Relaxed structures: FeNi7

One point defect at a time was put into FeNi7: Ni vacancy (next to 12 Ni); H interstitial. The perfect cell has 32 atoms. Its lattice was held, and the atoms relaxed.

FeNi7 (I4/mmm), spin-polarized, relaxed in PBEsol:
{"group": "I4/mmm", "cell": {"a": 3.478, "c": 13.871}, "sites": [["Fe", "2a", 0, 0, 0], ["Ni", "2b", 0, 0, 0.5], ["Ni", "4e", 0, 0, 0.2518], ["Ni", "8g", 0, 0.5, 0.1247]]}

A neutral Ni vacancy (next to 12 Ni) in FeNi7 (I4/mmm), 32-atom cell, spin-polarized, relaxed in PBEsol:
31
Lattice="-6.9551 0 0 0 6.9551 0 -1.7388 1.7388 -6.9356" pbc="T T T"
Ni -6.952 3.475 -6.934
Ni -3.48 3.475 -6.932
Fe -1.742 5.219 -6.932
Ni -6.953 6.958 -6.932
Ni -3.48 6.957 -6.919
Ni -6.955 1.735 -5.204
Ni -3.477 1.728 -5.183
Ni -5.212 3.478 -5.204
Ni -1.743 3.476 -5.204
Ni -6.954 5.22 -5.204
Ni -3.479 5.227 -5.183
Ni -5.206 6.955 -5.183
Ni -1.749 6.957 -5.183
Ni -6.955 3.477 -3.49
Ni -3.477 3.477 -3.491
Ni -6.955 6.955 -3.491
Ni -5.207 1.729 -3.448
Ni -1.749 1.729 -3.447
Ni -5.206 5.226 -3.447
Ni -1.748 5.226 -3.446
Ni -3.478 1.722 -1.752
Ni -3.478 5.234 -1.75
Ni -5.199 6.956 -1.752
Ni -1.756 6.955 -1.75
Ni -6.954 1.734 -1.732
Ni -5.212 3.476 -1.732
Ni -1.743 3.477 -1.731
Ni -6.955 5.22 -1.731
Fe -3.474 3.48 -0.011
Fe -3.475 6.953 -0.006
Fe -0.003 6.952 -0.011

A neutral H interstitial in FeNi7 (I4/mmm), 32-atom cell, spin-polarized, relaxed in PBEsol:
33
Lattice="-6.9551 0 0 0 6.9551 0 -1.7388 1.7388 -6.9356" pbc="T T T"
Fe -5.212 1.743 -6.883
Fe -1.743 1.739 -6.884
Ni -6.956 3.48 -6.884
Ni -3.477 3.478 -6.883
Fe -5.216 5.212 -6.882
Fe -1.739 5.216 -6.883
Ni -6.958 6.952 -6.883
Ni -3.475 6.954 -6.882
Ni -6.963 1.746 -5.163
Ni -3.469 1.746 -5.159
Ni -5.216 3.477 -5.16
Ni -1.739 3.477 -5.156
Ni -6.963 5.209 -5.161
Ni -3.469 5.209 -5.161
Ni -5.216 6.955 -5.19
Ni -1.739 6.955 -5.162
Ni -1.738 1.744 -3.39
Ni -5.217 1.772 -3.392
Ni -6.961 3.478 -3.441
Ni -3.472 3.478 -3.44
Ni -5.216 5.183 -3.391
Ni -1.739 5.211 -3.389
Ni -6.989 6.955 -3.439
H -5.217 6.955 -3.415
Ni -3.444 6.954 -3.439
Ni -6.962 1.747 -1.67
Ni -3.47 1.747 -1.671
Ni -5.216 3.477 -1.668
Ni -1.739 3.477 -1.674
Ni -6.962 5.208 -1.669
Ni -3.47 5.208 -1.667
Ni -1.739 6.955 -1.67
Ni -5.216 6.955 -1.64
